Crystal record: CrVCN (R3m)

This crystal was derived from TiMoCN (R3m; itself made from NbN by substitution) by replacing Ti by Zr, then replacing Zr by Cr, then replacing Mo by V.

How was it computed?
Structure relaxed by PBE in the program VASP. Relaxed separately: the machine-learned potential SevenNet-0.

Computing times, on virtual CPUs of a shared server
Method | k-points | One run
PBE (VASP) | 15×15×15 | 2.9 min on 2 CPUs
SevenNet-0 | n/a | under 1 s on 1 CPU
One run is the wall time to compute the 4-atom cell from scratch, at fixed geometry with those k-points, plus any analysis of its bands, orbitals and charges, which differs between methods.

The density of states is a broadened average over interpolated bands, and can be 20% or more from the value at the Fermi level itself. The formation energy's elemental references include diamond-cubic C. The Fermi velocity is from interpolated bands, which at times puts it 10 to 20% too low. Bulk CrVCN was computed with parallel spins. At its relaxed geometry under PBE, the lower of two antiparallel starts ends about 35 meV per magnetic atom higher, and no other order was tried.

Where are the atoms?
The crystal is trigonal (R3m). Its primitive cell in POSCAR format:
CrVCN
1.0
2.9462 0 0
-1.4731 -2.5515 0
0 1.701 -4.7133
C N Cr V
1 1 1 1
Direct
0.0027 0.0055 0.0082
0.5018 0.0035 0.5053
0.743 0.486 0.229
0.2525 0.505 0.7575

What does the calculation predict?
Formation energy (eV/atom): PBE gives −0.451, SevenNet-0 gives −0.495
Spin moment per atom (μB): PBE gives 0.41
Volume per atom (Å³): PBE gives 8.86, SevenNet-0 gives 8.74
Density of states at E_F (states/eV per atom): PBE gives 0.63
Mean Fermi velocity (10⁵ m/s): PBE gives 2.4

It has no band gap in PBE, and the states at the Fermi level are mainly Cr d and V d.

What is known of its stability?
At 0 K, SevenNet-0 finds it unstable, with imaginary vibration at the zone centre (down to 190i cm⁻¹).